Hexagonal Ni2B3 from first principles

Ni2B3 was modelled from Ru2B3 (P63/mmc) by replacing Ru by Co, then replacing Co by Ni.

Method
The geometry is from r2SCAN (our DFT code, 500 eV cutoff) under symmetry constraints. Values from the hybrid HSE06 (our DFT code) and PBEsol (our DFT code) follow a separate relaxation.

Computing times, on virtual CPUs of a shared AMD EPYC server
Method | k-points | One run
r2SCAN (our DFT code) | 12×12×3 | 22 s on 1 CPU
PBEsol (our DFT code) | 12×12×3 | 18 s on 1 CPU
r2SCAN+rVV10 (our DFT code) | 12×12×3 | 17 s on 1 CPU
MS-B86bl (VASP) | 12×12×3 | not given
HSE06 (our DFT code) | 11×11×3 | 30 s on 4 CPUs
RPA@r2SCAN (VASP) | n/a | not given
One run is the wall time to compute the 10-atom cell from scratch, at fixed geometry with those k-points, plus any analysis of its bands, orbitals and charges, which differs between methods. The RPA's time for a cell covers about twenty starts of its program, on the primitive cell and several k-meshes, which count as one run.

A machine-learned potential finds that this structure, once disturbed, distorts and gains at least 61 meV per atom. The properties listed below are for a state with no moment on Ni. HSE06 tends to make a metal's bands too wide and its moments too large, so a GGA is often nearer to measurement. The density of states is a broadened average over interpolated bands, and can be 20% or more from the value at the Fermi level itself.

Structure
The crystal is hexagonal (P63/mmc). Its primitive cell in extended XYZ format, in Å:
10
Lattice="2.9234 0 0 -1.4617 2.5317 0 0 0 11.2016" pbc="T T T"
B 0 1.688 2.8
B 1.462 0.844 8.401
B 0 1.688 0.36
B 1.462 0.844 10.842
B 1.462 0.844 5.961
B 0 1.688 5.241
Ni 0 1.688 7.222
Ni 1.462 0.844 3.98
Ni 1.462 0.844 1.621
Ni 0 1.688 9.58

Stability
At 0 K, PBEsol finds no imaginary vibration at the zone centre. In r2SCAN it is unstable against its elements. The RPA's numerical error is about 5 meV per atom in a crystal with a clear gap and 15 in one without, or at times three times that, so it doesn't resolve smaller differences. Its formation energies count from magnetic elements whose own energies can be 0.1 to 0.2 eV per atom off. In RPA@r2SCAN (VASP), at the r2SCAN geometry, this crystal's formation energy from the elements is 0.121 eV/atom.

Properties
Property | r2SCAN | HSE06 | PBEsol
Formation energy (eV/atom) | 0.038 | 0.124 | −0.018
Volume per atom (Å³) | 8.29 | 8.19 | 8.19
Bulk modulus (GPa) | 242 | 247 | 250
Density of states at E_F (states/eV per atom) | 0.38 | 0.32 | 0.40
Shear modulus (GPa) | 100 | n/a | 96
Debye temperature from elasticity (K) | 672 | n/a | 660

It has no band gap in r2SCAN, and the states at the Fermi level are mainly Ni d and B p. It has none in HSE06 either. The machine-learned potential MACE-MPA-0 disagrees on the shear modulus, giving 47 GPa.